Orthorhombic GaBPAs from first principles

The starting structure is that of GaP (F-43m), with 1/2 of the P replaced by As and 1/2 of the Ga replaced by B in one ordered arrangement.

How was it computed?
We optimised the atoms and lattice with plane-wave r2SCAN in VASP, keeping the symmetry. We then ran the hybrid HSE06 (VASP) and RPA@r2SCAN (VASP) on the result. For comparison we relaxed it with PBEsol (Quantum ESPRESSO).

Computing times, on virtual CPUs of a shared AMD EPYC server
Method | k-points | One run
r2SCAN (VASP) | 11×11×7 | not given
PBEsol (Quantum ESPRESSO) | 11×11×7 | 2.4 min on 2 CPUs
rSCAN (GPAW) | 11×11×7 | not given
TASK (VASP) | 11×11×7 | not given
HSE03 (VASP) | 6×6×4 | not given
HSE06 (VASP) | 12×12×8 | not given
RPA@r2SCAN (VASP) | n/a | not given
One run is the wall time to compute the 4-atom cell from scratch, at fixed geometry with those k-points, plus any analysis of its bands, orbitals and charges, which differs between methods. HSE06 (VASP) takes its exact exchange from every second k-point along each axis. The RPA's time for a cell covers about twenty starts of its program, on the primitive cell and several k-meshes, which count as one run.

The formation energy's elemental references include orthorhombic P. The RPA's numerical error is about 5 meV per atom in a crystal with a clear gap and 15 in one without, or at times three times that, so it doesn't resolve smaller differences.

Where are the atoms?
The crystal is orthorhombic (Pmm2). Its primitive cell in POSCAR format:
GaBPAs
1.0
3.5474 0 0
0 3.596 0
0 0 5.2557
B P Ga As
1 1 1 1
Direct
0.5 0.5 0.4902
0 0.5 0.2869
0 0 0.0111
0.5 0 0.7117

Ga has 2 As at 2.37 and 2 P at 2.31 Å; B has 2 As at 2.14 and 2 P at 2.07 Å.

What does the calculation predict?
Property | Method and value
Band gap (eV) | r2SCAN gives 0.47, HSE06 gives 0.92, PBEsol gives 0.00
Formation energy (eV/atom) | r2SCAN gives −0.169, PBEsol gives −0.085, RPA@r2SCAN gives −0.187
Volume per atom (Å³) | r2SCAN gives 16.76, PBEsol gives 16.60
Harmonic-mean electron mass (m_e) | r2SCAN gives 0.268
Harmonic-mean hole mass (m_e) | r2SCAN gives 0.22

In r2SCAN the conduction edge is mainly Ga s.

What is known of its stability?
At 0 K, the machine-learned potential PET-MAD-S 1.6 finds no imaginary vibration in a supercell of 32 atoms.